Cubic W6SnPb from first principles

W6SnPb was built from Mo3Sn (Pm-3n) by replacing Mo by W, then making a 1 + 1 superlattice of Sn and Pb (111) planes.

r2SCAN: meta-GGA DFT (VASP), gave the structure
HSE06: hybrid DFT (VASP), relaxed for itself
PBEsol: plane-wave DFT (GPAW), relaxed for itself
PET-OMAD-S: machine-learned potential, relaxed for itself

Computing times, on virtual CPUs of a shared Intel Xeon server
Method | k-points | One run
r2SCAN (VASP) | 7×7×7 | not given
PBEsol (GPAW) | 7×7×7 | 83 s on 2 CPUs
SCAN (VASP) | 7×7×7 | not given
HSE06 (VASP) | 6×6×6 | not given
PET-OMAD-S | n/a | under 1 s on 1 CPU
One run is the wall time to compute the 8-atom cell from scratch, at fixed geometry with those k-points, plus any analysis of its bands, orbitals and charges, which differs between methods. HSE06 (VASP) takes its exact exchange from every second k-point along each axis.

Optical values are for the mean permittivity over polarisations, from direct transitions, broadened by 0.1 eV or more, and lack excitons, local fields and phonons. They have a k-mesh of their own (10×10×10), which can leave them a few per cent off. Free electrons have Gaussian fillings of 0.2 eV here, and an assumed damping of 0.1 eV. In tests on known metals, the reflectance of orange or red light was typically 5 points off, but up to 30 in coloured ones such as copper and gold. In tests on known crystals, the index and extinction at 193 nm were typically 0.1 off, and at times 0.6. HSE06 tends to make a metal's bands too wide and its moments too large, so a GGA is often nearer to measurement. The density of states is a broadened average over interpolated bands, and can be 20% or more from the value at the Fermi level itself.

The crystal is cubic (Pm-3). Its primitive cell in extended XYZ format, in Å:
8
Lattice="3.6393 2.1011 2.9714 3.6393 -2.1011 -2.9714 0 4.2023 -2.9714" pbc="T T T"
W 4.541 -0.521 -0.737
W 2.737 0.521 0.737
W 1.82 0.009 -2.235
W 1.82 2.092 -3.708
W 2.722 3.673 0.737
W 0.918 2.631 -0.737
Pb 0 0 0
Sn 3.639 2.101 -1.486

At 0 K, PBEsol in the program VASP finds no imaginary vibration at the zone centre. In r2SCAN it is unstable against its elements.

Formation energy (eV/atom): r2SCAN gives 0.616, HSE06 gives 0.617, PBEsol gives 0.534, PET-OMAD-S gives 0.574
Volume per atom (Å³): r2SCAN gives 17.04, HSE06 gives 16.82, PBEsol gives 16.74, PET-OMAD-S gives 16.80
Reflectance at 589 nm (%): r2SCAN gives 55.2, PBEsol gives 54.4
Refractive index at 589 nm: r2SCAN gives 4.56, PBEsol gives 4.20
Extinction coefficient at 193 nm: r2SCAN gives 2.48, PBEsol gives 2.22
Bulk modulus (GPa): PET-OMAD-S gives 243
Density of states within 0.4 eV of E_F (states/eV per atom): r2SCAN gives 0.53, HSE06 gives 0.41, PBEsol gives 0.54
Shear modulus (GPa): PET-OMAD-S gives 100

It has no band gap in r2SCAN, and the states at the Fermi level are mainly W d. It has none in HSE06 either.